Computed properties of In4BAs3Sb2 (Cm)

In4BAs3Sb2 was modelled from Ga4BAs3Sb2 (Cm; itself made from GaAs by substitution) by replacing Ga by In.

The geometry is from r2SCAN (VASP, 520 eV cutoff) under symmetry constraints. Single-point runs followed with the hybrid HSE06 (VASP). Values from PBEsol (VASP) and the machine-learned potential MACE-MPA-0 follow a separate relaxation.

Computing times, on virtual CPUs of a shared Intel Xeon server
Method | k-points | One run
r2SCAN (VASP) | 9×9×9 | not given
r2SCAN (GPAW) | 9×9×9 | 48 min on 8 CPUs
PBEsol (VASP) | 9×9×9 | not given
mBJ (VASP) | 9×9×9 | not given
MVS (VASP) | 9×9×9 | not given
HSE06 (VASP) | 5×5×5 | not given
MACE-MPA-0 | n/a | under 1 s on 1 CPU
One run is the wall time to compute the 10-atom cell from scratch, at fixed geometry with those k-points, plus any analysis of its bands, orbitals and charges, which differs between methods.

Spin-orbit coupling is left out of the properties listed below, though the crystal holds Sb.

Property | r2SCAN | HSE06 | PBEsol | MACE-MPA-0
Band gap (eV) | 0.00 | 0.21 | 0.00 | n/a
Formation energy (eV/atom) | −0.140 | n/a | 0.012 | −0.015
Volume per atom (Å³) | 27.39 | n/a | 26.98 | 28.46
Bulk modulus (GPa) | n/a | n/a | n/a | 51

It has no band gap in r2SCAN. MVS in the program VASP disagrees on the band gap, giving 0.56 eV.

At 0 K, MACE-MPA-0 finds no imaginary vibration in a supercell of 80 atoms.

The crystal is monoclinic (Cm). Its primitive cell in fractional coordinates:
a, b, c = 4.23, 7.376, 9.631 Å; α, β, γ = 74.3°, 102.69°, 106.66°
B 0.6011 0.8215 0.3807
In 0.9992 0.9766 0.0217
In 0.1918 0.5974 0.7862
In 0.7967 0.3964 0.197
In 0.4062 0.2031 0.6093
As 0.0003 0.2311 0.7696
As 0.6022 0.0228 0.1816
As 0.7919 0.6422 0.9416
Sb 0.1808 0.855 0.5066
Sb 0.4297 0.5037 0.3558

B has 1 As at 2.08 and 3 Sb at 2.31 to 2.46 Å.